Relaxed structures: Ta2NbSi6

Films of Ta2NbSi6 with (001) faces were cut to different thicknesses. Each has the bulk's composition, and bare surfaces. Indices refer to the conventional cell of the ordered crystal (C222). On the hexagonal axes of the simpler crystal in which Nb and Ta aren't told apart, (001) is of the type {0001}. The in-plane lattice was held at the bulk's, and all atoms relaxed.

The (001) surface of Ta2NbSi6 (C222), 6.6 Å film, relaxed in PBE (VASP):
9
Lattice="4.8085 0 0 -2.4026 4.1633 0 0 0 17.4153" pbc="T T F"
Si 3.555 0.705 6.432
Si -1.149 3.459 6.432
Ta 1.203 2.082 6.581
Si 1.134 0.654 8.708
Nb -1.201 2.082 8.708
Si 1.272 3.509 8.708
Ta 2.404 0 10.834
Si 0.017 1.438 10.984
Si 2.389 2.726 10.984

The (001) surface of Ta2NbSi6 (C222), 13.2 Å film, relaxed in PBE (VASP):
18
Lattice="4.8085 0 0 -2.4026 4.1633 0 0 0 24.0148" pbc="T T F"
Si 3.559 0.73 6.415
Si -1.153 3.433 6.415
Ta 1.203 2.082 6.568
Si 1.137 0.659 8.675
Nb -1.201 2.082 8.724
Si 1.268 3.504 8.675
Ta 2.404 0 10.904
Si 0.008 1.331 10.901
Si 2.398 2.833 10.901
Si 3.652 0.659 13.114
Ta 1.203 2.082 13.11
Si -1.247 3.504 13.114
Si 1.14 0.655 15.339
Nb -1.201 2.082 15.29
Si 1.266 3.508 15.339
Ta 2.404 0 17.447
Si -0.007 1.447 17.6
Si 2.413 2.716 17.6

The (001) surface of Ta2NbSi6 (C222), 19.8 Å film, relaxed in PBE (VASP):
27
Lattice="4.8085 0 0 -2.4026 4.1633 0 0 0 30.6143" pbc="T T F"
Si 3.567 0.731 6.415
Si -1.161 3.433 6.415
Ta 1.203 2.082 6.564
Si 1.138 0.66 8.673
Nb -1.201 2.082 8.724
Si 1.268 3.504 8.673
Ta 2.404 0 10.904
Si 0.012 1.329 10.892
Si 2.394 2.834 10.892
Si 3.664 0.669 13.103
Ta 1.203 2.082 13.102
Si -1.258 3.494 13.103
Si 1.148 0.663 15.307
Nb -1.201 2.082 15.307
Si 1.257 3.501 15.307
Ta 2.404 0 17.512
Si -0.007 1.326 17.511
Si 2.412 2.837 17.511
Si 3.652 0.655 19.722
Ta 1.203 2.082 19.71
Si -1.246 3.508 19.722
Si 1.141 0.655 21.942
Nb -1.201 2.082 21.89
Si 1.265 3.508 21.942
Ta 2.404 0 24.05
Si -0.011 1.441 24.2
Si 2.417 2.723 24.2
